Relaxed structures: SrSi2

In SrSi2, a fraction x of the Sr atoms was replaced by La. Every composition used one cell of 12 atoms with 4 of these sites, and the atoms and the lattice relaxed.

LaSi2 (Fddd), relaxed in LDA (VASP):
{"group": "Fddd", "origin": 2, "cell": {"a": 5.981, "b": 5.986, "c": 13.868}, "sites": [["La", "8b", 0.125, 0.125, 0.625], ["Si", "16g", 0.125, 0.125, 0.0407]]}
